Relaxed structures: TiVMoC2

In TiVMoC2, every Ti atom was replaced by Hf or Ta. Each began in the structure of TiVMoC2, and the atoms and the lattice relaxed within its symmetry.

HfVMoC2 (R3m), held on the lattice of TiVMoC2, relaxed in PBEsol:
{"group": "R3m", "cell": {"a": 2.994, "c": 21.041}, "sites": [["C", "3a", 0, 0, 0.3898], ["C", "3a", 0, 0, 0.6147], ["Hf", "3a", 0, 0, 0.2199], ["Mo", "3a", 0, 0, 0.7741], ["V", "3a", 0, 0, 0.0015]]}

HfVMoC2 (R3m), held on the lattice of TiVMoC2, relaxed in r2SCAN:
{"group": "R3m", "cell": {"a": 3.016, "c": 21.17}, "sites": [["C", "3a", 0, 0, 0.3855], ["C", "3a", 0, 0, 0.6101], ["Hf", "3a", 0, 0, 0.78], ["Mo", "3a", 0, 0, 0.2259], ["V", "3a", 0, 0, 0.9985]]}
